Relaxed structures: GeSiO4

One point defect at a time was put into GeSiO4: O vacancy (next to 1 Ge and 2 Si); Ge vacancy; Si-on-Ge antisite. The perfect cell has 24 atoms. Its lattice was held, and the atoms relaxed.

A neutral O vacancy (next to 1 Ge and 2 Si) in GeSiO4 (P-421m), 24-atom cell, relaxed in PBEsol (GPAW):
23
Lattice="-4.319 4.319 0 -4.319 -4.319 0 4.319 0 5.5962" pbc="T T T"
O -5.226 -2.93 0.594
O -3.548 -1.253 0.594
O -5.174 1.263 0.591
O -3.423 3.014 0.591
Si -2.181 0.022 0.709
Si -6.562 0.083 0.712
O -1.295 -0.864 1.972
O -5.709 -0.77 2.021
Ge -4.253 2.093 2.047
O -3.024 -3.455 2.051
Ge -4.373 -2.105 2.072
O -2.944 0.785 2.064
O -3.532 -1.312 3.547
Ge 2.136 0.023 3.541
O -0.847 1.372 3.547
O -0.834 -2.95 3.566
O 0.791 -1.325 3.566
Ge -1.883 -0.277 3.712
Si 0.112 -2.272 4.902
Si -0.016 2.175 4.877
O 2.996 -0.837 4.972
O -3.021 0.862 4.991
O 1.286 0.873 4.953

A neutral Ge vacancy in GeSiO4 (P-421m), 24-atom cell, spin-polarized, relaxed in PBEsol (GPAW):
23
Lattice="-4.319 4.319 0 -4.319 -4.319 0 4.319 0 5.5962" pbc="T T T"
O -3.453 -1.294 0.616
Si -2.159 0 0.605
O -5.18 1.298 0.64
O -0.866 1.294 0.616
O -3.458 3.021 0.64
Si -6.478 0 0.729
O -3.006 -3.472 1.945
O -5.632 -0.847 1.945
O -1.343 -0.816 2.026
O -2.976 0.816 2.026
Ge -4.319 -2.159 2.101
Ge -4.319 2.159 2.096
Ge -2.159 0 3.51
O -0.794 -2.954 3.585
O 0.794 -1.365 3.585
O -3.497 -1.338 3.568
O -0.821 1.338 3.568
Si 0 -2.159 4.92
Si 0 2.159 4.903
O -1.307 -0.852 4.961
O -3.012 0.852 4.961
O 1.256 0.904 5.043
O -1.256 3.415 5.043

A neutral Si-on-Ge antisite in GeSiO4 (P-421m), 24-atom cell, relaxed in PBEsol (GPAW):
24
Lattice="-4.319 4.319 0 -4.319 -4.319 0 4.319 0 5.5962" pbc="T T T"
O -3.465 -1.306 0.641
Si -2.159 0 0.648
O -5.171 1.307 0.63
O -0.854 1.306 0.641
O -3.467 3.012 0.63
Si -6.478 0 0.704
O -1.341 -0.818 2.023
O -2.978 0.818 2.023
O -2.957 -3.522 2.108
Ge -4.319 -2.159 2.087
O -5.681 -0.797 2.108
Ge -4.319 2.159 2.088
Ge -2.159 0 3.52
Si 2.159 0 3.521
O -0.845 -3.005 3.561
O -3.497 -1.337 3.563
O 0.845 -1.314 3.561
O -0.822 1.337 3.563
Si 0 -2.159 4.911
O 1.329 0.83 4.887
Si 0 2.159 4.908
O -1.329 3.489 4.887
O -1.303 -0.857 4.971
O -3.016 0.857 4.971
